Computed properties of W2RuPd2Si4 (P3m1)

W2RuPd2Si4 was built from W2RuNi2Si4 (P3m1; itself made from NiSi2 by substitution) by replacing Ni by Pd.

How was it computed?
Our DFT code relaxed the cell in r2SCAN, with our DFT code's soft PAW datasets, plane waves to 500 eV, Gaussian smearing of 0.1 eV. A copy was also relaxed with the hybrid HSE06 (our DFT code) and PBEsol (our DFT code).

Computing times, on virtual CPUs of a shared AMD EPYC server
Method | k-points | One run
r2SCAN (our DFT code) | 10×10×3 | 63 s on 1 CPU
PBEsol (our DFT code) | 10×10×3 | 42 s on 1 CPU
r2SCAN+rVV10 (our DFT code) | 10×10×3 | 41 s on 1 CPU
OFR2 (VASP) | 10×10×3 | not given
HSE06 (our DFT code) | 10×10×3 | 81 s on 6 CPUs
One run is the wall time to compute the 9-atom cell from scratch, at fixed geometry with those k-points, plus any analysis of its bands, orbitals and charges, which differs between methods.

HSE06 tends to make a metal's bands too wide and its moments too large, so a GGA is often nearer to measurement. The density of states is a broadened average over interpolated bands, and can be 20% or more from the value at the Fermi level itself.

Where are the atoms?
Trigonal, P3m1 (No. 156), with a = 3.982 Å, c = 10.752 Å
Si 1c (2/3, 1/3, 0.9182), 1a (0, 0, 0.7774), 1b (1/3, 2/3, 0.5524), 1a (0, 0, 0.2396)
Pd 1c (2/3, 1/3, 0.6876), 1b (1/3, 2/3, 0.3125)
Ru 1a (0, 0, 0.0031)
W 1c (2/3, 1/3, 0.4306), 1b (1/3, 2/3, 0.0786)

What does the calculation predict?
Property | Method and value
Formation energy (eV/atom) | r2SCAN gives 0.023, HSE06 gives −0.025, PBEsol gives −0.031
Volume per atom (Å³) | r2SCAN gives 16.41, HSE06 gives 16.24, PBEsol gives 16.17
Bulk modulus (GPa) | r2SCAN gives 172, PBEsol gives 181
Density of states at E_F (states/eV per atom) | r2SCAN gives 0.37, HSE06 gives 0.31, PBEsol gives 0.40
Shear modulus (GPa) | r2SCAN gives 51, PBEsol gives 51

It has no band gap in r2SCAN. It has none in HSE06 either. The machine-learned potential SevenNet-0 has no result, as it relaxes the crystal to another structure.

What is known of its stability?
At 0 K, PBEsol finds no imaginary vibration at the zone centre. In r2SCAN it is unstable against its elements.